Relaxed structures: HfPtSi

The amount of Au in HfPtSi was varied, by putting it in place of one Pt atom in cells of 24 and 12 atoms. In each cell the atoms and the lattice relaxed.

Au substituting for Pt in HfPtSi (Pnma), 12.5% Au, relaxed in PBEsol:
24
Lattice="-6.5344 3.8792 0.0076 6.5344 3.8792 -0.0076 0.0088 3.8792 -7.5158" pbc="T T T"
Au -2.263 8.728 -7.032
Pt 4.213 8.728 -7.025
Si 1.687 4.849 -6.587
Si 1.693 8.728 -6.591
Hf -0.163 6.772 -6.179
Hf -0.163 10.685 -6.179
Hf -3.443 6.792 -5.077
Hf 3.091 6.786 -5.085
Si -1.571 4.849 -4.68
Si -1.541 8.728 -4.636
Pt 0.943 4.849 -4.239
Pt 0.963 8.728 -4.243
Pt -0.939 2.916 -3.281
Pt -0.939 6.782 -3.281
Si 1.568 2.911 -2.832
Si 1.568 6.787 -2.832
Hf -3.093 4.849 -2.438
Hf 3.43 4.849 -2.43
Hf 0.193 0.97 -1.341
Hf 0.167 4.849 -1.34
Si -1.696 2.873 -0.955
Si -1.696 6.825 -0.955
Pt -4.22 2.902 -0.472
Pt 2.315 2.917 -0.48

Au substituting for Pt in HfPtSi (Pnma), 25% Au, relaxed in PBEsol:
12
Lattice="0 -3.8969 0 -6.5408 0 0.0116 0.0134 0 -7.5306" pbc="T T T"
Au -2.256 -2.923 -7.023
Si -4.851 -2.923 -6.595
Hf -0.153 -0.974 -6.183
Hf -3.447 -0.974 -5.074
Si -1.545 -2.923 -4.634
Pt -5.575 -2.923 -4.236
Pt -0.924 -0.974 -3.3
Si -4.965 -0.974 -2.832
Hf -3.104 -2.923 -2.437
Hf -6.365 -2.923 -1.342
Si -1.714 -0.974 -0.983
Pt -4.265 -0.974 -0.476
